Magnetic moments of Ho3Cr3GeSi5 (Imm2)

The starting structure is that of ZrMnSi2 (Immm), with Zr replaced by Ho, Mn replaced by Cr, and the Si on one of its sites replaced by Ge.

VASP relaxed the atoms and the lattice in PBE, with PBE PAW potentials (Si, Cr_pv, Ge_d, Ho_3), a 520 eV cutoff, Gaussian smearing of 0.1 eV and 5×5×5 k-points along the computed cell's own vectors. The spins are collinear and spin–orbit coupling is left out, so no moment has an orbital part. An atom's moment is the part within a sphere round it, so the atoms' moments needn't add up to the cell's. In a test, such moments on V to Ni lay typically 0.2 to 0.4 μB from measured ordered moments. In a test, a search of spin orders like the one below ended with antiparallel spins for three in four known antiferromagnets, and with parallel ones for seven in eight ferromagnets.

Computing times, on virtual CPUs of a shared server
Method | k-points | Work | Runs | Total CPU time
PBE (VASP) | 5×5×5 | 1 cell of 24 atoms, relaxed | 14 | 23 h
A total includes any relaxation, mostly from another method's geometry, and further runs for band edges, spin states, other properties or references, whose cells and meshes can differ.

The 4f electrons of Ho are frozen in the core, as in Ho³⁺, so no computed moment includes theirs. By Hund's rules the free ion has 10 μB, from spin and orbit together, and a crystal's field can lower that. The PBE formation energy is against the pure elements, each relaxed by the same method, and has no fitted corrections. In a test on known compounds, such values lay typically 0.05 eV per atom from measured enthalpies, and over 0.18 in one case of ten. It doesn't show whether the crystal is stable against other compounds.

The crystal is orthorhombic (Imm2). Its 24-atom cell in fractional coordinates:
a, b, c = 5.322, 8.18, 10.456 Å; α, β, γ = 113.03°, 104.74°, 90°
Si 0.2603 0 0
Si 0.7475 0 0
Si 0.7577 0.5 0
Si 0.2491 0.5 0
Si 0.768 0.794 0.588
Si 0.18 0.206 0.412
Si 0.6413 0.9909 0.2767
Si 0.3646 0.0091 0.7233
Si 0.3646 0.7142 0.7233
Si 0.6413 0.2858 0.2767
Cr 0.9976 0.9961 0.5011
Cr 0.4965 0.0039 0.4989
Cr 0.9976 0.505 0.5011
Cr 0.4965 0.495 0.4989
Cr 0.5035 0.2487 0
Cr 0.5035 0.7513 0
Ge 0.2156 0.7089 0.4178
Ge 0.7978 0.2911 0.5822
Ho 0.9102 0.1557 0.8142
Ho 0.0961 0.8443 0.1858
Ho 0.0961 0.3415 0.1858
Ho 0.9102 0.6585 0.8142
Ho 0.3626 0.3605 0.721
Ho 0.6416 0.6395 0.279

Spin moments in μB, without the 4f electrons of Ho, in the same order of atoms:
PBE: 0.00 0.00 0.00 0.00 0.00 0.00 0.01 −0.01 0.01 −0.01 1.49 −1.49 −1.49 1.49 1.18 −1.18 0.00 0.00 −0.07 0.07 −0.07 0.07 0.00 0.00

Property | Method and value
Net spin moment of the 24-atom cell, without the 4f electrons of Ho | PBE gives 0.00 μB
Formation energy | PBE gives −0.465 eV/atom
Volume | PBE gives 16.77 Å³ per atom

In PBE the state given has antiparallel spins that cancel, and no gap or one of under 0.1 eV. Its spins started with sizes of 3 μB on Cr. The crystal was first relaxed from a start with parallel spins, and two other patterns of signs were then tried at that geometry. The lower lay 15 meV per atom of Cr below the first state, so it was relaxed in its turn and is the one given. The first had no atom with a moment of 0.1 μB or more, with a net moment of 0.00 μB for this cell. An order that wasn't tried may lie lower. The relaxation kept the symmetry of the atoms and their starting spins. Any distortions of under 0.02 Å were then averaged out. The crystal started in the space group Immm and ended in Imm2. That change may belong to this one state at 0 K, and need not be seen in a sample.